Relaxed structures: AlInGaBAs4

In AlInGaBAs4, a fraction x of the As atoms was replaced by Sb. Every composition used one cell of 8 atoms with 4 of these sites, and the atoms and the lattice relaxed.

AlInGaBAs4 (Pm), relaxed in r2SCAN:
{"group": "Pm", "cell": {"a": 5.658, "b": 3.896, "c": 7.834, "beta": 90.05}, "sites": [["Al", "1b", 0.499, 0.5, 0.2317], ["As", "1a", 0.7619, 0, 0.2223], ["As", "1a", 0.7971, 0, 0.7755], ["As", "1b", 0.189, 0.5, 0.0141], ["As", "1b", 0.2613, 0.5, 0.4874], ["B", "1a", 0.9884, 0, 0.0062], ["Ga", "1a", 0.0055, 0, 0.4935], ["In", "1b", 0.4978, 0.5, 0.7692]]}

AlInGaBAs4 (Pm), relaxed in PBEsol:
{"group": "Pm", "cell": {"a": 5.651, "b": 3.878, "c": 7.803, "beta": 90.06}, "sites": [["Al", "1b", 0.4992, 0.5, 0.2303], ["As", "1a", 0.7637, 0, 0.221], ["As", "1a", 0.7974, 0, 0.7762], ["As", "1b", 0.1853, 0.5, 0.0143], ["As", "1b", 0.2628, 0.5, 0.488], ["B", "1a", 0.9891, 0, 0.0057], ["Ga", "1a", 0.0052, 0, 0.4934], ["In", "1b", 0.4973, 0.5, 0.7711]]}

AlInGaBAs4 (Pm), relaxed in r2SCANh+SOC:
{"group": "Pm", "cell": {"a": 5.647, "b": 3.885, "c": 7.815, "beta": 90.05}, "sites": [["Al", "1b", 0.4989, 0.5, 0.2318], ["As", "1a", 0.7622, 0, 0.2224], ["As", "1a", 0.7967, 0, 0.7755], ["As", "1b", 0.1893, 0.5, 0.0138], ["As", "1b", 0.2611, 0.5, 0.4876], ["B", "1a", 0.9888, 0, 0.0061], ["Ga", "1a", 0.0052, 0, 0.4936], ["In", "1b", 0.4978, 0.5, 0.769]]}

AlInGaBSbAs3 (Pm), relaxed in PBEsol:
{"group": "Pm", "cell": {"a": 5.789, "b": 3.974, "c": 7.912, "beta": 90.2}, "sites": [["Al", "1b", 0.49, 0.5, 0.2425], ["As", "1a", 0.2067, 0, 0.772], ["As", "1a", 0.2381, 0, 0.2273], ["As", "1b", 0.7397, 0.5, 0.4878], ["B", "1a", 0.0294, 0, 0.0053], ["Ga", "1a", 0.9878, 0, 0.4943], ["In", "1b", 0.4924, 0.5, 0.7581], ["Sb", "1b", 0.816, 0.5, 0.0126]]}

AlInGaBSbAs3 (Pm), relaxed in HSE06:
{"group": "Pm", "cell": {"a": 5.797, "b": 3.985, "c": 7.945, "beta": 90.21}, "sites": [["Al", "1b", 0.4908, 0.5, 0.2428], ["As", "1a", 0.2071, 0, 0.7722], ["As", "1a", 0.2391, 0, 0.2275], ["As", "1b", 0.7394, 0.5, 0.4878], ["B", "1a", 0.0291, 0, 0.0056], ["Ga", "1a", 0.9877, 0, 0.4943], ["In", "1b", 0.492, 0.5, 0.7576], ["Sb", "1b", 0.8147, 0.5, 0.0122]]}

AlInGaBSb2As2 (Pm), relaxed in PBEsol:
{"group": "Pm", "cell": {"a": 5.892, "b": 4.059, "c": 8.072, "beta": 90.06}, "sites": [["Al", "1b", 0.4799, 0.5, 0.2268], ["As", "1a", 0.2085, 0, 0.7786], ["As", "1a", 0.2377, 0, 0.2178], ["B", "1a", 0.0244, 0, 0.0043], ["Ga", "1a", 0.0111, 0, 0.4944], ["In", "1b", 0.4842, 0.5, 0.7746], ["Sb", "1b", 0.7357, 0.5, 0.4897], ["Sb", "1b", 0.8186, 0.5, 0.0138]]}

AlInGaBSb2As2 (Pm), relaxed in r2SCANh+SOC:
{"group": "Pm", "cell": {"a": 5.888, "b": 4.065, "c": 8.104, "beta": 90.05}, "sites": [["Al", "1b", 0.4813, 0.5, 0.2286], ["As", "1a", 0.2093, 0, 0.778], ["As", "1a", 0.2393, 0, 0.2198], ["B", "1a", 0.0244, 0, 0.0049], ["Ga", "1a", 0.0103, 0, 0.4951], ["In", "1b", 0.4841, 0.5, 0.7718], ["Sb", "1b", 0.7373, 0.5, 0.4894], ["Sb", "1b", 0.814, 0.5, 0.0124]]}

AlInGaBSb2As2 (Pm), relaxed in HSE06:
{"group": "Pm", "cell": {"a": 5.897, "b": 4.071, "c": 8.114, "beta": 90.05}, "sites": [["Al", "1b", 0.4814, 0.5, 0.2277], ["As", "1a", 0.209, 0, 0.779], ["As", "1a", 0.2388, 0, 0.2187], ["B", "1a", 0.0243, 0, 0.005], ["Ga", "1a", 0.0103, 0, 0.4949], ["In", "1b", 0.4841, 0.5, 0.7727], ["Sb", "1b", 0.7361, 0.5, 0.4894], ["Sb", "1b", 0.816, 0.5, 0.0125]]}

AlInGaBSb3As (Pm), relaxed in PBEsol:
{"group": "Pm", "cell": {"a": 5.953, "b": 4.112, "c": 8.347, "beta": 90.26}, "sites": [["Al", "1b", 0.4877, 0.5, 0.2171], ["As", "1b", 0.1884, 0.5, 0.0129], ["B", "1a", 0.0105, 0, 0.0063], ["Ga", "1a", 0.9973, 0, 0.4935], ["In", "1b", 0.4859, 0.5, 0.7836], ["Sb", "1a", 0.7657, 0, 0.2177], ["Sb", "1a", 0.7972, 0, 0.7788], ["Sb", "1b", 0.2672, 0.5, 0.49]]}

AlInGaBSb3As (Pm), relaxed in HSE06:
{"group": "Pm", "cell": {"a": 5.965, "b": 4.139, "c": 8.379, "beta": 90.25}, "sites": [["Al", "1b", 0.4884, 0.5, 0.219], ["As", "1b", 0.1932, 0.5, 0.0123], ["B", "1a", 0.0069, 0, 0.0065], ["Ga", "1a", 0.9984, 0, 0.4941], ["In", "1b", 0.4883, 0.5, 0.781], ["Sb", "1a", 0.7644, 0, 0.2187], ["Sb", "1a", 0.7952, 0, 0.7788], ["Sb", "1b", 0.2652, 0.5, 0.4895]]}

AlInGaBSb4 (Pm), relaxed in r2SCAN:
{"group": "Pm", "cell": {"a": 6.121, "b": 4.23, "c": 8.5, "beta": 90.04}, "sites": [["Al", "1b", 0.4994, 0.5, 0.2322], ["B", "1a", 0.9909, 0, 0.0057], ["Ga", "1a", 0.0044, 0, 0.4945], ["In", "1b", 0.498, 0.5, 0.768], ["Sb", "1a", 0.7628, 0, 0.2247], ["Sb", "1a", 0.7914, 0, 0.7741], ["Sb", "1b", 0.1922, 0.5, 0.0112], ["Sb", "1b", 0.2609, 0.5, 0.4896]]}

AlInGaBSb4 (Pm), relaxed in PBEsol:
{"group": "Pm", "cell": {"a": 6.101, "b": 4.199, "c": 8.449, "beta": 90.04}, "sites": [["Al", "1b", 0.4995, 0.5, 0.2307], ["B", "1a", 0.9915, 0, 0.0053], ["Ga", "1a", 0.0042, 0, 0.4944], ["In", "1b", 0.4971, 0.5, 0.77], ["Sb", "1a", 0.7644, 0, 0.2235], ["Sb", "1a", 0.7921, 0, 0.7747], ["Sb", "1b", 0.1886, 0.5, 0.0114], ["Sb", "1b", 0.2628, 0.5, 0.49]]}

AlInGaBSb4 (Pm), relaxed in HSE06:
{"group": "Pm", "cell": {"a": 6.112, "b": 4.216, "c": 8.482, "beta": 90.03}, "sites": [["Al", "1b", 0.4992, 0.5, 0.2315], ["B", "1a", 0.9911, 0, 0.0057], ["Ga", "1a", 0.0042, 0, 0.4946], ["In", "1b", 0.498, 0.5, 0.7686], ["Sb", "1a", 0.7633, 0, 0.2237], ["Sb", "1a", 0.7914, 0, 0.7751], ["Sb", "1b", 0.1908, 0.5, 0.011], ["Sb", "1b", 0.262, 0.5, 0.4897]]}
